Relaxed structures: NaBiTi2O6

A uniaxial stress strained NaBiTi2O6 along [0001]. Positive strain is tensile. The atoms and the rest of the lattice relaxed, so that the only stress is the imposed one.

NaBiTi2O6 (R3), -0.8% uniaxial strain along [0001], relaxed in r2SCAN:
{"group": "R3", "cell": {"a": 5.468, "c": 13.536}, "sites": [["Bi", "3a", 0, 0, 0.2148], ["Na", "3a", 0, 0, 0.7261], ["O", "9b", 0.0011, 0.5622, 0.2508], ["O", "9b", 0.0114, 0.4455, 0.7566], ["Ti", "3a", 0, 0, 0.4879], ["Ti", "3a", 0, 0, 0.9832]]}

NaBiTi2O6 (R3), -0.8% uniaxial strain along [0001], relaxed in PBEsol:
{"group": "R3", "cell": {"a": 5.453, "c": 13.46}, "sites": [["Bi", "3a", 0, 0, 0.7834], ["Na", "3a", 0, 0, 0.2721], ["O", "9b", 0.1039, 0.7691, 0.0829], ["O", "9b", 0.1119, 0.3443, 0.5778], ["Ti", "3a", 0, 0, 0.0159], ["Ti", "3a", 0, 0, 0.5123]]}

NaBiTi2O6 (R3), +0.8% uniaxial strain along [0001], relaxed in r2SCAN:
{"group": "R3", "cell": {"a": 5.456, "c": 13.754}, "sites": [["Bi", "3a", 0, 0, 0.787], ["Na", "3a", 0, 0, 0.2761], ["O", "9b", 0.1072, 0.7727, 0.0819], ["O", "9b", 0.1129, 0.3444, 0.5759], ["Ti", "3a", 0, 0, 0.017], ["Ti", "3a", 0, 0, 0.5121]]}

NaBiTi2O6 (R3), +0.8% uniaxial strain along [0001], relaxed in PBEsol:
{"group": "R3", "cell": {"a": 5.439, "c": 13.677}, "sites": [["Bi", "3a", 0, 0, 0.2147], ["Na", "3a", 0, 0, 0.7257], ["O", "9b", 0.0015, 0.5627, 0.2511], ["O", "9b", 0.0107, 0.4461, 0.7564], ["Ti", "3a", 0, 0, 0.4877], ["Ti", "3a", 0, 0, 0.9838]]}

NaBiTi2O6 (R3), +1.6% uniaxial strain along [0001], relaxed in r2SCAN:
{"group": "R3", "cell": {"a": 5.45, "c": 13.863}, "sites": [["Bi", "3a", 0, 0, 0.2121], ["Na", "3a", 0, 0, 0.7228], ["O", "9b", 0.0011, 0.5599, 0.2517], ["O", "9b", 0.0108, 0.4464, 0.7578], ["Ti", "3a", 0, 0, 0.4879], ["Ti", "3a", 0, 0, 0.9828]]}

NaBiTi2O6 (R3), +1.6% uniaxial strain along [0001], relaxed in PBEsol:
{"group": "R3", "cell": {"a": 5.433, "c": 13.786}, "sites": [["Bi", "3a", 0, 0, 0.2137], ["Na", "3a", 0, 0, 0.7246], ["O", "9b", 0.0015, 0.562, 0.2514], ["O", "9b", 0.0106, 0.4464, 0.7568], ["Ti", "3a", 0, 0, 0.4877], ["Ti", "3a", 0, 0, 0.9837]]}

NaBiTi2O6 (R3), +1.6% uniaxial strain along [0001], other dimensions held, relaxed in r2SCAN:
{"group": "R3", "cell": {"a": 5.462, "c": 13.863}, "sites": [["Bi", "3a", 0, 0, 0.7882], ["Na", "3a", 0, 0, 0.2771], ["O", "9b", 0.1081, 0.7738, 0.0816], ["O", "9b", 0.1139, 0.3441, 0.5754], ["Ti", "3a", 0, 0, 0.0174], ["Ti", "3a", 0, 0, 0.512]]}

NaBiTi2O6 (R3), +1.6% uniaxial strain along [0001], other dimensions held, relaxed in PBEsol:
{"group": "R3", "cell": {"a": 5.446, "c": 13.786}, "sites": [["Bi", "3a", 0, 0, 0.2134], ["Na", "3a", 0, 0, 0.7246], ["O", "9b", 0.0012, 0.5616, 0.2514], ["O", "9b", 0.0105, 0.4471, 0.757], ["Ti", "3a", 0, 0, 0.4878], ["Ti", "3a", 0, 0, 0.9834]]}
